Computed properties of Zn3Ti2Ge3 (C2/m)

The starting structure is that of TiAl3 (I4/mmm), with Al replaced by equal parts of Zn and Ge in one ordered arrangement.

Method
VASP relaxed the cell in PBEsol, with PBE PAW potentials (Ti_sv, Zn, Ge_d), a 500 eV cutoff, Gaussian smearing of 0.1 eV. A copy was also relaxed with the machine-learned potential PET-OMat-S.

Computing times, on virtual CPUs of a shared server
Method | k-points | One run
PBEsol (VASP) | 10×10×5 | 2.3 min on 6 CPUs
PET-OMat-S | n/a | under 1 s on 1 CPU
One run is the wall time to compute the 8-atom cell from scratch, at fixed geometry with those k-points, plus any analysis of its bands, orbitals and charges, which differs between methods.

The density of states is a broadened average over interpolated bands, and can be 20% or more from the value at the Fermi level itself.

Structure
The crystal is monoclinic (C2/m). Its primitive cell in fractional coordinates:
a, b, c = 5.053, 5.053, 7.462 Å; α, β, γ = 110.74°, 110.74°, 43.33°
Ti 0.0029 0.0029 0.7727
Ti 0.9971 0.9971 0.2273
Zn 0.5 0.5 0.5
Zn 0.7561 0.7561 0.3883
Zn 0.2439 0.2439 0.6117
Ge 0.5 0.5 0
Ge 0.7385 0.7385 0.8515
Ge 0.2615 0.2615 0.1485

Properties
Property | Method and value
Formation energy (eV/atom) | PBEsol gives −0.275, PET-OMat-S gives −0.217
Bulk modulus (GPa) | PET-OMat-S gives 92
Density of states within 0.4 eV of E_F (states/eV per atom) | PBEsol gives 0.41

Stability
At 0 K, PET-OMat-S finds no imaginary vibration in a supercell of 64 atoms.